Tetragonal BaSrZrTiO6 from first principles

This crystal was built from Ba2ZrTiO6 (Imm2; itself made from BaTiO3 by substitution) by replacing 50% of the Ba by Sr in an ordered pattern, then rearranging the Sr and Ba atoms into a pattern of space group P42/mmc.

We optimised the atoms and lattice with plane-wave r2SCAN in our DFT code, keeping the symmetry. We then ran the hybrid HSEsol (VASP) on the result.

Computing times, on virtual CPUs of a shared Intel Xeon (Granite Rapids) server
Method | k-points | One run
r2SCAN (our DFT code) | 4×4×3 | 46 s on 1 CPU
r2SCAN (VASP) | 4×4×3 | not given
rSCAN (VASP) | 4×4×3 | not given
HSEsol (VASP) | 2×2×2 | not given
One run is the wall time to compute the 20-atom cell from scratch, at fixed geometry with those k-points, plus any analysis of its bands, orbitals and charges, which differs between methods.

The crystal is tetragonal (P42/mmc). Its primitive cell in fractional coordinates:
a, b, c = 5.744, 5.744, 8.115 Å; α, β, γ = 90°, 90°, 90°
O 0.494 0.4873 0.252
O 0.9873 0.994 0.752
O 0.248 0.248 0.0094
O 0.748 0.748 0.5094
O 0.9873 0.5019 0.752
O 0.494 0.0087 0.252
O 0.5087 0.5019 0.752
O 0.0019 0.0087 0.252
O 0.748 0.748 0.9946
O 0.248 0.248 0.4946
O 0.0019 0.4873 0.252
O 0.5087 0.994 0.752
Ti 0.248 0.248 0.252
Ti 0.748 0.748 0.752
Zr 0.748 0.748 0.252
Zr 0.248 0.248 0.752
Sr 0.748 0.248 0.002
Sr 0.748 0.248 0.502
Ba 0.248 0.748 0.502
Ba 0.248 0.748 0.002

Property | Method and value
Band gap (eV) | r2SCAN gives 2.85, HSEsol gives 3.80
Formation energy (eV/atom) | r2SCAN gives −3.501
Volume per atom (Å³) | r2SCAN gives 13.38
Harmonic-mean electron mass (m_e) | r2SCAN gives 0.651

In r2SCAN the gap is direct in this ordered cell; the valence edge is mainly O p; the conduction edge is mainly Ti d and Zr d.

A sample of this composition has been made, with a cell that fits Pm-3m (Rout, 2006).

At 0 K, PBEsol in our DFT code finds it unstable, with imaginary vibration at the zone centre (down to 71i cm⁻¹). In r2SCAN another ordering, of space group P4/nmm, lies 3 meV/atom lower.